Relaxed structures: BaSrH2Br4

The Sr and Ba atoms of BaSrH2Br4 were arranged in different patterns on the sites that they share. All patterns used one cell of 24 atoms with 6 of these sites, and the atoms and the lattice relaxed.

BaSrH2Br4 (P1), P1 order with 67% unlike pairs, relaxed in PBEsol (GPAW):
24
Lattice="5.9121 -4.791 -0.0436 -3.3947 0.002 -7.6548 5.9141 9.5844 -0.0483" pbc="T T T"
Sr 2.518 4.824 -7.662
Br 5.459 4.807 -6.536
Br 5.529 -0.1 -6.443
Br -0.488 0.059 -6.437
Br 2.453 7.24 -5.659
Br 2.521 -2.508 -5.59
Br 2.424 2.453 -5.572
Sr 5.455 -2.457 -4.283
Ba 5.428 2.397 -4.266
Ba 5.443 7.2 -4.26
H 1.271 -0.05 -4.247
H 7.244 4.811 -4.186
H 1.271 4.864 -4.16
H 1.319 -0.034 -3.477
H 7.383 0.188 -3.468
H 7.055 4.78 -3.436
Br 4.206 -0.148 -2.749
Br 10.119 4.879 -2.679
Br 4.187 4.81 -2.526
Br 1.215 2.272 -1.65
Br 7.119 2.493 -1.552
Br 7.088 7.203 -1.527
Ba 5.914 -0.043 -0.072
Sr 11.802 4.794 -0.128

BaSrH2Br4 (P1), P1 order with 67% unlike pairs, relaxed in HSE06 (VASP):
24
Lattice="6.0199 -4.9276 -0.0296 -3.474 0.0042 -7.7906 6.0139 9.848 -0.0348" pbc="T T T"
Sr 2.539 4.959 -7.778
Br 5.516 4.943 -6.61
Br 5.604 -0.096 -6.522
Br -0.512 0.055 -6.531
Br 2.45 7.452 -5.766
Br 2.53 -2.575 -5.715
Br 2.427 2.507 -5.679
Sr 5.503 -2.536 -4.355
H 1.378 -0.102 -4.278
Ba 5.474 2.466 -4.337
Ba 5.492 7.402 -4.335
H 1.261 4.993 -4.156
H 7.479 4.958 -4.147
H 1.348 -0.078 -3.53
H 7.116 4.929 -3.493
H 1.635 5.162 -3.531
Br 4.343 -0.148 -2.798
Br 10.336 4.996 -2.718
Br 4.304 4.949 -2.578
Br 1.155 2.337 -1.674
Br 7.14 2.556 -1.559
Br 7.118 7.403 -1.537
Ba 6.032 -0.048 -0.067
Sr 12.012 4.922 -0.103

BaSrH2Br4 (P1), P1 order with 58% unlike pairs, relaxed in r2SCAN (VASP):
24
Lattice="6.0113 -4.8647 -0.052 -3.4415 0.0024 -7.7703 6.0241 9.7453 -0.0621" pbc="T T T"
Sr 8.563 4.847 -7.865
Br 5.579 0.1 -6.564
Br 5.632 4.887 -6.561
Br -0.525 -0.094 -6.504
Br 2.448 -2.509 -5.66
Br 2.574 2.469 -5.647
Br 2.541 7.376 -5.643
Sr 5.577 2.489 -4.401
Sr 5.538 7.308 -4.353
Ba 5.519 -2.447 -4.339
H 1.356 0.014 -4.257
H 1.484 4.767 -4.151
H 7.508 4.928 -4.206
H 1.282 0.006 -3.514
H 7.202 -0.005 -3.524
H 7.235 4.887 -3.513
Br 4.337 4.888 -2.855
Br 4.302 0.132 -2.814
Br 10.343 4.775 -2.722
Br 7.215 2.435 -1.757
Br 7.227 7.414 -1.708
Br 1.183 2.327 -1.516
Ba 5.962 0.003 -0.061
Ba 6.031 4.914 -0.099

BaSrH2Br4 (P1), P1 order with 58% unlike pairs, relaxed in PBEsol (GPAW):
24
Lattice="5.9281 -4.7675 -0.0653 -3.3754 0.0025 -7.6595 5.9422 9.5523 -0.0764" pbc="T T T"
Sr 8.457 4.752 -7.784
Br 5.519 0.101 -6.494
Br 5.572 4.793 -6.492
Br -0.499 -0.097 -6.42
Br 2.439 -2.464 -5.582
Br 2.564 2.42 -5.564
Br 2.533 7.235 -5.565
Sr 5.541 2.442 -4.354
Ba 5.48 -2.398 -4.293
Sr 5.501 7.161 -4.305
H 1.342 0.007 -4.207
H 7.385 4.841 -4.196
H 1.435 4.683 -4.138
H 7.105 0.01 -3.481
H 7.119 4.789 -3.476
H 1.216 -0.013 -3.446
Br 4.234 0.137 -2.796
Br 4.269 4.788 -2.835
Br 10.196 4.678 -2.712
Br 7.158 2.386 -1.751
Br 7.166 7.272 -1.702
Br 1.208 2.278 -1.494
Ba 5.867 0.003 -0.077
Ba 5.937 4.817 -0.113

BaSrH2Br4 (P1), P1 order with 58% unlike pairs, relaxed in HSE06 (VASP):
24
Lattice="6.0377 -4.9086 -0.0505 -3.4569 0.0045 -7.7937 6.0362 9.8155 -0.0583" pbc="T T T"
Sr 8.579 4.875 -7.883
Br 5.594 0.093 -6.566
Br 5.638 4.918 -6.563
Br -0.53 -0.088 -6.508
Br 2.443 -2.527 -5.694
Br 2.562 2.483 -5.686
Br 2.525 7.429 -5.68
Ba 5.522 -2.472 -4.353
Sr 5.573 2.502 -4.415
Sr 5.532 7.364 -4.365
H 1.387 0.029 -4.263
H 7.568 4.964 -4.208
H 1.519 4.775 -4.148
H 1.314 0.017 -3.519
H 7.245 -0.036 -3.525
H 7.279 4.913 -3.521
Br 4.381 4.924 -2.869
Br 4.35 0.118 -2.825
Br 10.402 4.805 -2.736
Br 7.186 2.452 -1.755
Br 7.196 7.464 -1.701
Br 1.13 2.348 -1.514
Ba 5.984 -0.001 -0.058
Ba 6.046 4.947 -0.094

BaSrH2Br4 (P1), P1 order with 50% unlike pairs, relaxed in r2SCAN (VASP):
24
Lattice="6.0103 -4.8751 -0.0486 -3.4476 -0.001 -7.7431 6.044 9.7924 -0.0618" pbc="T T T"
Ba 2.579 4.959 -7.779
Br 5.645 5.026 -6.568
Br 5.562 -0.107 -6.513
Br -0.513 -0.013 -6.466
Br 2.591 7.486 -5.663
Br 2.517 -2.551 -5.614
Br 2.451 2.434 -5.596
Ba 5.546 2.472 -4.361
Sr 5.499 -2.528 -4.323
H 1.342 -0.05 -4.264
Sr 5.585 7.411 -4.349
H 1.26 4.928 -4.206
H 7.566 4.896 -4.078
H 7.579 0.239 -3.601
H 1.323 -0.091 -3.518
H 7.113 4.922 -3.485
Br 4.32 -0.12 -2.804
Br 10.362 4.899 -2.769
Br 4.322 5.051 -2.783
Br 7.212 7.465 -1.687
Br 1.195 2.32 -1.65
Br 7.222 2.444 -1.602
Sr 5.995 -4.864 -0.071
Ba 5.97 -0.064 -0.055

BaSrH2Br4 (P1), P1 order with 50% unlike pairs, relaxed in PBEsol (GPAW):
24
Lattice="5.9187 -4.7831 -0.0619 -3.3783 -0.0027 -7.6239 5.965 9.6237 -0.0775" pbc="T T T"
Ba 2.548 4.876 -7.664
Br 5.584 4.946 -6.493
Br 5.497 -0.111 -6.423
Br -0.486 -0.02 -6.38
Br 2.587 7.373 -5.579
Br 2.501 -2.51 -5.533
Br 2.436 2.384 -5.51
Sr 5.446 -2.497 -4.271
Ba 5.502 2.438 -4.309
Sr 5.549 7.281 -4.301
H 1.315 -0.055 -4.217
H 7.426 4.82 -4.083
H 1.202 4.855 -4.135
H 1.626 5.087 -3.534
H 1.265 -0.1 -3.448
H 7.007 4.848 -3.436
Br 4.252 -0.118 -2.791
Br 10.205 4.809 -2.758
Br 4.248 4.972 -2.758
Br 7.15 7.333 -1.679
Br 1.213 2.268 -1.63
Br 7.16 2.414 -1.586
Sr 5.895 -4.775 -0.09
Ba 5.877 -0.06 -0.076

BaSrH2Br4 (P1), P1 order with 50% unlike pairs, relaxed in HSE06 (VASP):
24
Lattice="6.0357 -4.9212 -0.0464 -3.4615 0.0035 -7.7688 6.0518 9.8629 -0.0602" pbc="T T T"
Ba 2.528 -0.068 -7.816
Ba 2.575 4.996 -7.799
Br 5.644 5.055 -6.572
Br 5.576 -0.105 -6.516
Br -0.516 -0.013 -6.467
Br 2.513 -2.574 -5.654
Br 2.569 7.543 -5.706
Br 2.438 2.451 -5.629
Ba 5.542 2.486 -4.375
Sr 5.575 7.465 -4.363
Sr 5.499 -2.552 -4.334
H 1.374 -0.053 -4.269
H 1.282 4.985 -4.217
H 7.612 4.909 -4.085
H 1.604 5.177 -3.571
H 1.364 -0.115 -3.524
H 7.157 4.944 -3.494
Br 4.369 -0.124 -2.813
Br 10.414 4.922 -2.785
Br 4.363 5.081 -2.796
Br 7.179 7.514 -1.684
Br 1.145 2.342 -1.645
Br 7.18 2.458 -1.599
Sr 6.016 -4.911 -0.07
